Crystal record: In4GaAs2Sb3 (I-4m2)

The starting structure is that of InSb (F-43m), with 2/5 of the Sb replaced by As and 1/5 of the In replaced by Ga in one ordered arrangement.

Method
We optimised the atoms and lattice with plane-wave PBE, keeping the symmetry. For comparison we relaxed it with the machine-learned potential SevenNet-0 and r2SCAN.

Computing times, on virtual CPUs of a shared Intel Xeon (Granite Rapids) server
Method | k-points | One run
PBE | 7×7×7 | 5.9 min on 1 CPU
r2SCAN | 7×7×7 | 2.5 min on 2 CPUs
HSE06 | 4×4×4 | 4.5 min on 4 CPUs
SevenNet-0 | n/a | under 1 s on 1 CPU
One run is the wall time to compute the 10-atom cell from scratch, at fixed geometry with those k-points, plus any analysis of its bands, orbitals and charges, which differs between methods.

Structure
The crystal is tetragonal, I-4m2 (No. 119), with a = 4.508 Å, c = 31.833 Å. Its sites are Ga 2b (0, 0, 1/2); As 4f (0, 1/2, 0.0404); In 4e (0, 0, 0.0878), 4e (0, 0, 0.3041); Sb 2c (0, 1/2, 1/4), 4f (1/2, 0, 0.1419). Ga has 4 As at 2.60 Å.

Stability
At 0 K, PBE finds no imaginary vibration at the zone centre.

Properties
Method | Formation energy (eV/atom) | Volume per atom (Å³) | Bulk modulus (GPa) | Highest TO phonon at Γ (cm⁻¹)
PBE | −0.146 | 32.34 | n/a | 212
SevenNet-0 | −0.153 | 32.32 | 40 | 208
r2SCAN | −0.264 | 31.15 | n/a | n/a

It has no band gap in PBE.